Relaxed structures: CdZn2O3

Films of CdZn2O3 with (11-20) faces were cut to different thicknesses. Each has the bulk's composition, and bare surfaces. Indices refer to the conventional cell of the ordered crystal (P3m1). The in-plane lattice was held at the bulk's, and all atoms relaxed.

The (11-20) surface of CdZn2O3 (P3m1), 5.1 Å film, relaxed in PBE (VASP):
18
Lattice="8.4434 0 0 0 5.8333 0 0 0 16.3678" pbc="T T F"
O 3.758 0.955 6.325
Cd 2.718 4.968 6.49
O 6.398 2.82 6.595
O 0.625 4.728 6.574
Zn 5.578 1.125 6.758
Zn 8.246 3.052 6.792
O 0.63 1.826 8.184
Cd 2.855 1.892 8.184
O 3.721 3.901 8.184
Zn 5.685 3.878 8.184
O 6.384 5.774 8.184
Zn 8.403 5.767 8.184
Zn 5.578 1.125 9.61
Zn 8.246 3.052 9.576
O 6.398 2.82 9.773
O 0.625 4.728 9.793
Cd 2.718 4.968 9.878
O 3.758 0.955 10.042

The (11-20) surface of CdZn2O3 (P3m1), 6.7 Å film, relaxed in PBE (VASP):
24
Lattice="8.4434 0 0 0 5.8333 0 0 0 18.0517" pbc="T T F"
O 3.774 0.974 6.246
Cd 2.72 5.002 6.478
O 6.387 2.825 6.644
O 0.633 4.705 6.602
Zn 5.562 1.125 6.832
Zn 8.232 3.045 6.904
Cd 2.823 1.929 8.03
Zn 5.677 3.907 8.139
Zn 8.385 5.767 8.122
O 0.607 1.823 8.221
O 3.708 3.934 8.158
O 6.376 5.797 8.202
O 0.607 4.74 9.831
O 3.708 1.017 9.894
Zn 5.677 0.991 9.913
O 6.376 2.88 9.85
Zn 8.385 2.85 9.93
Cd 2.823 4.845 10.022
Zn 8.232 0.128 11.148
Zn 5.562 4.042 11.22
O 6.387 5.741 11.408
O 0.633 1.789 11.45
Cd 2.72 2.086 11.574
O 3.774 3.891 11.805

The (11-20) surface of CdZn2O3 (P3m1), 8.4 Å film, relaxed in PBE (VASP):
30
Lattice="8.4434 0 0 0 5.8333 0 0 0 19.7356" pbc="T T F"
O 3.783 0.98 6.212
Cd 2.707 5.02 6.413
O 0.626 4.737 6.637
O 6.391 2.821 6.665
Zn 5.563 1.123 6.824
Zn 8.229 3.074 6.905
Cd 2.834 1.917 8.015
O 3.708 3.927 8.068
O 0.613 1.842 8.23
Zn 5.676 3.891 8.192
O 6.363 5.798 8.219
Zn 8.377 5.78 8.194
O 3.713 1.009 9.868
Zn 5.699 0.981 9.868
O 6.355 2.9 9.868
Zn 8.369 2.853 9.868
O 0.547 4.779 9.868
Cd 2.781 4.83 9.868
O 0.613 1.842 11.505
Zn 5.676 3.891 11.544
O 6.363 5.798 11.517
Zn 8.377 5.78 11.542
Cd 2.834 1.917 11.72
O 3.708 3.927 11.668
Zn 8.229 3.074 12.831
Zn 5.563 1.123 12.912
O 6.391 2.821 13.07
O 0.626 4.737 13.098
Cd 2.707 5.02 13.322
O 3.783 0.98 13.524

The (11-20) surface of CdZn2O3 (P3m1), 10.1 Å film, relaxed in PBE (VASP):
36
Lattice="8.4434 0 0 0 5.8333 0 0 0 21.4195" pbc="T T F"
O 3.801 0.979 6.171
Cd 2.71 5.03 6.396
O 6.393 2.817 6.684
O 0.632 4.744 6.656
Zn 5.565 1.115 6.837
Zn 8.227 3.084 6.931
Cd 2.817 1.932 7.943
O 3.707 3.93 8.046
Zn 5.671 3.897 8.194
O 6.366 5.799 8.234
Zn 8.377 5.795 8.202
O 0.61 1.856 8.259
O 3.713 1.002 9.775
Zn 5.693 0.979 9.907
O 6.343 2.906 9.886
Zn 8.355 2.861 9.924
O 0.553 4.783 9.88
Cd 2.792 4.824 9.858
O 0.553 1.867 11.539
Zn 5.693 3.896 11.513
O 6.343 5.822 11.534
Zn 8.355 5.778 11.495
Cd 2.792 1.908 11.562
O 3.713 3.919 11.644
Zn 5.671 0.981 13.225
O 6.366 2.883 13.185
Zn 8.377 2.878 13.217
O 0.61 4.772 13.161
O 3.707 1.013 13.374
Cd 2.817 4.848 13.476
Zn 8.227 0.168 14.489
Zn 5.565 4.032 14.582
O 6.393 5.734 14.735
O 0.632 1.827 14.763
Cd 2.71 2.113 15.024
O 3.801 3.895 15.249
